Relaxed structures: Mo4S4SeTe3

One point defect at a time was put into Mo4S4SeTe3: Te-on-S antisite (site 2 of 4); Te-on-Mo antisite (next to 4 S and 2 Te). The perfect cell has 24 atoms. Its lattice was held, and the atoms relaxed.

Mo4S4SeTe3 (Cm), relaxed in r2SCAN+D3(BJ) (VASP):
{"group": "Cm", "cell": {"a": 27.169, "b": 3.316, "c": 5.707, "beta": 100.11}, "sites": [["Mo", "2a", 0.1203, 0, 0.7787], ["Mo", "2a", 0.1203, 0.5, 0.2655], ["Mo", "2a", 0.3779, 0, 0.7311], ["Mo", "2a", 0.3782, 0.5, 0.2221], ["S", "2a", 0.063, 0.5, 0.8903], ["S", "2a", 0.0657, 0, 0.393], ["S", "2a", 0.1766, 0.5, 0.9858], ["S", "2a", 0.4332, 0, 0.1056], ["Se", "2a", 0.3179, 0.5, 0.508], ["Te", "2a", 0.1917, 0, 0.4987], ["Te", "2a", 0.3055, 0, 0.0016], ["Te", "2a", 0.4492, 0.5, 0.6194]]}

Mo4S4SeTe3 (Cm), relaxed in rev-vdW-DF2 (VASP):
{"group": "Cm", "cell": {"a": 27.168, "b": 3.317, "c": 5.701, "beta": 100.16}, "sites": [["Mo", "2a", 0.1204, 0.5, 0.2661], ["Mo", "2a", 0.1205, 0, 0.7789], ["Mo", "2a", 0.3778, 0, 0.7308], ["Mo", "2a", 0.3783, 0.5, 0.2217], ["S", "2a", 0.0627, 0.5, 0.89], ["S", "2a", 0.0652, 0, 0.3925], ["S", "2a", 0.1773, 0.5, 0.9869], ["S", "2a", 0.4338, 0, 0.106], ["Se", "2a", 0.317, 0.5, 0.5067], ["Te", "2a", 0.1926, 0, 0.4997], ["Te", "2a", 0.3047, 0, 0.0007], ["Te", "2a", 0.4499, 0.5, 0.6202]]}

A neutral Te-on-S antisite (site 2 of 4) in Mo4S4SeTe3 (Cm), 24-atom cell, relaxed in r2SCAN+D3(BJ) (VASP) (doubtful: the result may have an error that comes from the set-up or the analysis):
24
Lattice="-1.2509 -3.3156 5.5681 -1.2509 3.3156 5.5681 -12.525 1.6578 -5.259" pbc="T T T"
Mo -9.691 1.622 -2.804
S -11.537 1.66 -1.255
Te -8.248 1.668 -0.5
Mo -10.315 0 -0.01
Mo -10.336 3.316 0.036
Se -5.241 0.003 0.893
Te -12.587 0 1.417
S -12.244 3.315 1.525
Te -1.824 -0.016 1.665
S -9.33 -0.001 2.17
S -9.257 3.315 2.178
Mo -10.941 1.693 2.764
Mo -4.088 0.003 3.123
Te -6.177 -1.657 3.582
Te -6.183 1.657 3.573
S -2.861 -1.658 4.347
S -12.787 1.655 4.313
S -2.855 1.658 4.351
Te -9.498 1.648 5.069
Mo -4.715 1.658 5.846
Mo -4.702 -1.658 5.856
Se -6.491 -0.002 6.462
Te -3.075 0.016 7.233
Mo -5.34 -0.003 8.692

A neutral Te-on-S antisite (site 2 of 4) in Mo4S4SeTe3 (Cm), 24-atom cell, relaxed in rev-vdW-DF2 (VASP) (doubtful: the result may have an error that comes from the set-up or the analysis):
24
Lattice="-1.2471 -3.3171 5.5634 -1.2471 3.3171 5.5634 -12.523 1.6585 -5.2627" pbc="T T T"
Mo -9.685 1.624 -2.81
S -11.548 1.661 -1.267
Te -8.224 1.669 -0.503
Mo -10.308 0 -0.021
Mo -10.333 3.317 0.025
Se -5.263 0.003 0.89
Te -12.593 0 1.401
S -12.25 3.317 1.514
Te -1.807 -0.017 1.667
S -9.304 0 2.162
S -9.235 3.317 2.17
Mo -10.931 1.693 2.754
Mo -4.085 0.004 3.124
Te -6.193 -1.658 3.573
Te -6.201 1.658 3.565
S -2.842 -1.658 4.348
S -12.794 1.656 4.296
S -2.834 1.659 4.353
Te -9.47 1.648 5.061
Mo -4.713 1.659 5.84
Mo -4.7 -1.658 5.851
Se -6.508 -0.003 6.454
Te -3.054 0.017 7.231
Mo -5.332 -0.004 8.688

A neutral Te-on-Mo antisite (next to 4 S and 2 Te) in Mo4S4SeTe3 (Cm), 24-atom cell, relaxed in r2SCAN+D3(BJ) (VASP):
24
Lattice="-1.2509 -3.3156 5.5681 -1.2509 3.3156 5.5681 -12.525 1.6578 -5.259" pbc="T T T"
Mo -9.806 1.687 -2.721
S -11.859 1.416 -1.357
Te -8.143 1.377 -0.516
Te -10.684 2.948 0.084
Mo -10.446 0.042 0.186
Se -5.127 0.024 0.8
Te -1.728 0.033 1.538
S -12.333 0.047 1.681
S -12.472 3.36 1.73
S -9.405 0.044 2.348
S -9.341 3.377 2.319
Mo -11.042 1.73 2.87
Mo -3.986 0.027 3.025
Te -6.092 -1.631 3.471
Te -6.097 1.682 3.479
S -2.76 -1.636 4.242
S -2.758 1.685 4.244
S -12.892 1.743 4.396
Te -9.511 1.817 5.163
Mo -4.615 -1.628 5.74
Mo -4.61 1.678 5.745
Se -6.399 0.025 6.355
Te -2.97 0.021 7.124
Mo -5.245 0.024 8.584

A neutral Te-on-Mo antisite (next to 4 S and 2 Te) in Mo4S4SeTe3 (Cm), 24-atom cell, relaxed in rev-vdW-DF2 (VASP):
24
Lattice="-1.2471 -3.3171 5.5634 -1.2471 3.3171 5.5634 -12.523 1.6585 -5.2627" pbc="T T T"
Mo -9.801 1.687 -2.698
S -11.888 1.397 -1.356
Te -8.103 1.413 -0.483
Te -10.689 2.999 0.029
Mo -10.436 0.052 0.183
Se -5.143 0.017 0.789
Te -1.707 0.029 1.53
S -12.331 0.043 1.671
S -12.477 3.365 1.752
S -9.375 0.043 2.344
S -9.329 3.368 2.323
Mo -11.036 1.717 2.865
Mo -3.979 0.022 3.018
Te -6.108 -1.637 3.454
Te -6.112 1.679 3.463
S -2.738 -1.641 4.236
S -2.734 1.682 4.236
S -12.93 1.781 4.369
Te -9.488 1.788 5.165
Mo -4.612 -1.633 5.726
Mo -4.603 1.674 5.731
Se -6.41 0.021 6.339
Te -2.945 0.016 7.11
Mo -5.234 0.02 8.571
